Relaxed structures: RbCl

Hydrostatic pressure was applied to RbCl. The atoms and the lattice relaxed at each pressure.

RbCl (Fm-3m), at 1.5 GPa, relaxed in LDA (ABINIT):
{"group": "Fm-3m", "cell": {"a": 6.254}, "sites": [["Cl", "4b", 0, 0, 0.5], ["Rb", "4a", 0, 0, 0]]}

RbCl (Fm-3m), at 1.5 GPa, relaxed in SCAN (GPAW):
{"group": "Fm-3m", "cell": {"a": 6.42}, "sites": [["Cl", "4b", 0, 0, 0.5], ["Rb", "4a", 0, 0, 0]]}

RbCl (Fm-3m), at 1.5 GPa, relaxed in PBE (CP2K):
{"group": "Fm-3m", "cell": {"a": 6.526}, "sites": [["Cl", "4b", 0, 0, 0.5], ["Rb", "4a", 0, 0, 0]]}

RbCl (Fm-3m), at 3 GPa, relaxed in r2SCAN (VASP):
{"group": "Fm-3m", "cell": {"a": 6.335}, "sites": [["Cl", "4b", 0, 0, 0.5], ["Rb", "4a", 0, 0, 0]]}

RbCl (Fm-3m), at 3 GPa, relaxed in LDA (ABINIT):
{"group": "Fm-3m", "cell": {"a": 6.159}, "sites": [["Cl", "4b", 0, 0, 0.5], ["Rb", "4a", 0, 0, 0]]}

RbCl (Fm-3m), at 3 GPa, relaxed in SCAN (GPAW):
{"group": "Fm-3m", "cell": {"a": 6.308}, "sites": [["Cl", "4b", 0, 0, 0.5], ["Rb", "4a", 0, 0, 0]]}

RbCl (Fm-3m), at 3 GPa, relaxed in PBE (CP2K):
{"group": "Fm-3m", "cell": {"a": 6.395}, "sites": [["Cl", "4b", 0, 0, 0.5], ["Rb", "4a", 0, 0, 0]]}

RbCl (Fm-3m), at 4.5 GPa, relaxed in r2SCAN (VASP):
{"group": "Fm-3m", "cell": {"a": 6.243}, "sites": [["Cl", "4b", 0, 0, 0.5], ["Rb", "4a", 0, 0, 0]]}

RbCl (Fm-3m), at 4.5 GPa, relaxed in LDA (ABINIT):
{"group": "Fm-3m", "cell": {"a": 6.081}, "sites": [["Cl", "4b", 0, 0, 0.5], ["Rb", "4a", 0, 0, 0]]}

RbCl (Fm-3m), at 4.5 GPa, relaxed in SCAN (GPAW):
{"group": "Fm-3m", "cell": {"a": 6.218}, "sites": [["Cl", "4b", 0, 0, 0.5], ["Rb", "4a", 0, 0, 0]]}

RbCl (Fm-3m), at 4.5 GPa, relaxed in PBE (CP2K):
{"group": "Fm-3m", "cell": {"a": 6.293}, "sites": [["Cl", "4b", 0, 0, 0.5], ["Rb", "4a", 0, 0, 0]]}

RbCl (Fm-3m), at 6 GPa, relaxed in r2SCAN (VASP):
{"group": "Fm-3m", "cell": {"a": 6.167}, "sites": [["Cl", "4b", 0, 0, 0.5], ["Rb", "4a", 0, 0, 0]]}

RbCl (Fm-3m), at 6 GPa, relaxed in LDA (ABINIT):
{"group": "Fm-3m", "cell": {"a": 6.016}, "sites": [["Cl", "4b", 0, 0, 0.5], ["Rb", "4a", 0, 0, 0]]}

RbCl (Fm-3m), at 6 GPa, relaxed in SCAN (GPAW):
{"group": "Fm-3m", "cell": {"a": 6.143}, "sites": [["Cl", "4b", 0, 0, 0.5], ["Rb", "4a", 0, 0, 0]]}

RbCl (Fm-3m), at 6 GPa, relaxed in PBE (CP2K):
{"group": "Fm-3m", "cell": {"a": 6.209}, "sites": [["Cl", "4b", 0, 0, 0.5], ["Rb", "4a", 0, 0, 0]]}
